Relaxed structures from a DFT study of Si on Sn's site in SnO (P4/nmm)

They can include metastable forms and reference structures, such as a clean host or a free molecule. Learned potentials proposed many of the starting structures, and made any amorphous part.

A periodic cell (O24SiSn23), relaxed in DD-RSH-CAM:
48
Lattice="7.5891 -3.7946 4.7668 3.7946 7.5891 -4.7668 -3.7946 7.5891 4.7668" pbc="T T T"
Sn 2.915 6.633 -1.184
Sn 6.646 6.595 -1.157
Sn 2.894 10.359 -1.163
Sn 2.725 2.85 -1.076
O 0.91 3.208 -0.104
O 0.906 6.643 -0.087
O 2.366 0.934 -0.018
O 4.62 2.721 0.047
O 2.909 4.804 0.022
O 4.813 6.623 -0.011
O 2.892 8.486 0
O 0.963 10.344 -0.022
O 2.858 12.287 -0.022
O 6.582 4.61 0.093
O 8.602 6.469 0.065
O 0.953 14.139 0.164
Si 0.95 0.551 0.861
Sn 0.944 4.843 1.116
Sn 0.943 8.481 1.094
Sn 4.792 8.497 1.083
Sn 0.975 12.195 1.148
Sn 4.788 0.949 1.222
Sn 4.694 4.74 1.158
Sn 8.449 4.689 1.189
Sn 2.82 2.826 3.576
Sn -0.973 6.615 3.642
Sn 6.637 6.593 3.642
Sn 2.831 6.694 3.647
Sn 6.667 10.401 3.645
Sn 6.685 -0.947 3.716
Sn 6.552 2.846 3.662
Sn 2.788 10.392 3.702
O 2.902 0.888 4.67
O 2.767 4.849 4.722
O 6.695 8.484 4.746
O 4.845 10.485 4.749
O 7.092 -2.876 4.774
O 6.496 1.026 4.804
O 0.994 2.807 4.756
O 4.632 2.903 4.796
O 6.586 4.715 4.788
O 4.749 6.672 4.75
O 0.846 6.777 4.76
O 2.87 8.576 4.898
Sn 4.695 0.951 5.896
Sn 0.942 4.731 5.867
Sn 4.675 4.771 5.894
Sn 4.82 8.532 5.916

A periodic cell (O24SiSn23), relaxed in DD-RSH-CAM:
48
Lattice="7.5891 -3.7946 4.7668 3.7946 7.5891 -4.7668 -3.7946 7.5891 4.7668" pbc="T T T"
Sn 2.827 2.83 -1.1
Sn 6.602 6.622 -1.127
Sn 2.833 6.653 -1.121
Sn 2.838 10.422 -1.126
O 2.689 0.941 0.046
O 4.696 2.8 0.025
O 8.584 2.897 0.01
O 2.796 4.698 0.017
O 4.71 6.623 0.017
O 8.571 6.586 0.006
O 2.836 8.546 0.016
O 6.635 8.506 -0.004
O 2.806 12.382 0.021
O 0.957 2.661 0.05
O 6.609 4.712 0.07
O 0.94 6.64 0.066
O 0.94 10.44 0.061
Si 0.962 0.952 0.782
Sn 4.738 8.539 1.122
Sn 4.701 0.95 1.166
Sn 0.956 4.713 1.165
Sn 4.718 4.737 1.15
Sn 8.568 4.751 1.164
Sn 0.947 8.543 1.156
Sn 0.961 12.368 1.166
Sn 2.822 2.81 3.617
Sn 6.656 -0.98 3.672
Sn 6.662 2.836 3.69
Sn -0.966 6.656 3.665
Sn 2.863 6.673 3.683
Sn 6.671 6.65 3.681
Sn 2.841 10.442 3.699
Sn 6.666 10.463 3.666
O 6.812 -2.841 4.828
O 6.692 0.894 4.785
O 4.769 2.815 4.785
O 0.94 2.862 4.766
O 6.645 4.741 4.779
O 2.853 4.778 4.773
O 0.926 6.694 4.772
O 4.782 6.676 4.787
O -2.842 6.825 4.819
O 2.867 8.568 4.829
O 6.697 8.591 4.773
Sn 4.745 0.93 5.892
Sn 4.741 4.735 5.887
Sn 0.955 4.756 5.887
Sn 4.774 8.56 5.915
